Relaxed structures: MnPBr

Films of MnPBr with (100) faces were cut to different thicknesses. Each has the bulk's composition, and bare surfaces. Indices refer to the conventional cell of the ordered crystal (Pca21). The in-plane lattice was held at the bulk's, and all atoms relaxed.

The (100) surface of MnPBr (Pca21), 5.8 Å film, spin-polarized, not the ground state, relaxed in PBE (Quantum ESPRESSO):
12
Lattice="6.0706 0 0 0 5.7734 0 0 0 17.6274" pbc="T T F"
P 3.273 4.064 6.126
Br 0.328 4.746 6.141
Mn 1.804 3.166 7.467
Br 5.671 1.895 7.723
Mn 4.317 5.148 7.764
P 2.818 1.188 8.308
P 2.818 4.075 9.32
Mn 4.317 2.261 9.864
Br 5.671 4.782 9.904
Mn 1.804 0.279 10.16
P 3.273 1.177 11.501
Br 0.328 1.859 11.486

The (100) surface of MnPBr (Pca21), 8.8 Å film, spin-polarized, not the ground state, relaxed in PBE (Quantum ESPRESSO):
18
Lattice="6.0706 0 0 0 5.7734 0 0 0 20.5451" pbc="T T F"
Br 5.379 5.237 4.974
P 2.106 4.444 6.788
Mn 4.193 5.559 6.966
Br 5.06 2.171 7.648
Mn 1.468 2.553 7.981
P 2.171 0.312 8.16
Br 5.485 4.927 9.528
P 2.552 3.785 9.64
Mn 4.378 2.766 10.216
Mn 1.693 5.653 10.329
P 3.518 0.898 10.905
Br 0.586 2.041 11.018
P 3.899 3.198 12.385
Mn 4.603 5.44 12.564
Br 1.011 5.058 12.897
Mn 1.878 2.672 13.579
P 3.965 1.557 13.757
Br 0.692 2.35 15.571

The (100) surface of MnPBr (Pca21), 11.7 Å film, spin-polarized, not the ground state, relaxed in PBE (Quantum ESPRESSO):
24
Lattice="6.0706 0 0 0 5.7734 0 0 0 23.4629" pbc="T T F"
Br 5.86 5.094 5.112
P 2.578 4.148 7.112
Mn 4.629 5.462 7.069
Br 5.334 2.138 7.707
P 2.524 0.327 8.059
Mn 1.64 2.428 8.457
Br 5.785 4.97 9.44
P 2.912 4.018 9.562
Mn 2.01 0.128 10.215
Mn 4.562 2.849 10.378
Br 0.829 2.177 10.928
P 3.832 0.902 11.224
P 3.832 3.788 12.239
Br 0.829 5.064 12.535
Mn 4.562 5.735 13.085
Mn 2.01 3.015 13.248
P 2.912 1.131 13.901
Br 5.785 2.083 14.023
Mn 1.64 5.315 15.006
P 2.524 3.214 15.404
Br 5.334 5.024 15.756
P 2.578 1.261 16.351
Mn 4.629 2.576 16.394
Br 5.86 2.207 18.351
